Relaxed structures: CoFe

The outermost plane of Fe on both faces of a (110) film of CoFe was replaced by Ti, Mn or Ru. The film has 12 atoms in its cell. They relaxed, at the in-plane lattice that an earlier step gave it.

A (110) film of CoFe, about 12 Å thick, spin-polarized, relaxed in PBE:
12
Lattice="2.8452 0 0 0 4.0238 0 0 0 23.0595" pbc="T T F"
Fe 0 2.012 6.473
Co 1.423 0 6.619
Fe 0 0 8.503
Co 1.423 2.012 8.509
Co 1.423 0 10.53
Fe 0 2.012 10.522
Fe 0 0 12.537
Co 1.423 2.012 12.53
Co 1.423 0 14.55
Fe 0 2.012 14.556
Co 1.423 2.012 16.44
Fe 0 0 16.586

A (110) film of CoFe, about 12 Å thick, with Ti for the outermost Fe, spin-polarized, relaxed in PBE:
12
Lattice="2.8452 0 0 0 4.0238 0 0 0 23.1133" pbc="T T F"
Ti 0 2.012 6.291
Co 1.423 0 6.67
Co 1.423 2.012 8.52
Fe 0 0 8.554
Fe 0 2.012 10.544
Co 1.423 0 10.558
Fe 0 0 12.569
Co 1.423 2.012 12.555
Co 1.423 0 14.593
Fe 0 2.012 14.56
Co 1.423 2.012 16.443
Ti 0 0 16.823

A (110) film of CoFe, about 12 Å thick, with Mn for the outermost Fe, spin-polarized, relaxed in PBE:
12
Lattice="2.8452 0 0 0 4.0238 0 0 0 23.1133" pbc="T T F"
Mn 0 2.012 6.444
Co 1.423 0 6.648
Fe 0 0 8.523
Co 1.423 2.012 8.564
Fe 0 2.012 10.545
Co 1.423 0 10.562
Fe 0 0 12.568
Co 1.423 2.012 12.552
Co 1.423 0 14.55
Fe 0 2.012 14.59
Co 1.423 2.012 16.466
Mn 0 0 16.669

A (110) film of CoFe, about 12 Å thick, with Ru for the outermost Fe, spin-polarized, relaxed in PBE:
12
Lattice="2.8452 0 0 0 4.0238 0 0 0 23.1133" pbc="T T F"
Ru 0 2.012 6.377
Co 1.423 0 6.614
Fe 0 0 8.531
Co 1.423 2.012 8.525
Fe 0 2.012 10.548
Co 1.423 0 10.555
Fe 0 0 12.565
Co 1.423 2.012 12.558
Co 1.423 0 14.588
Fe 0 2.012 14.582
Co 1.423 2.012 16.499
Ru 0 0 16.736
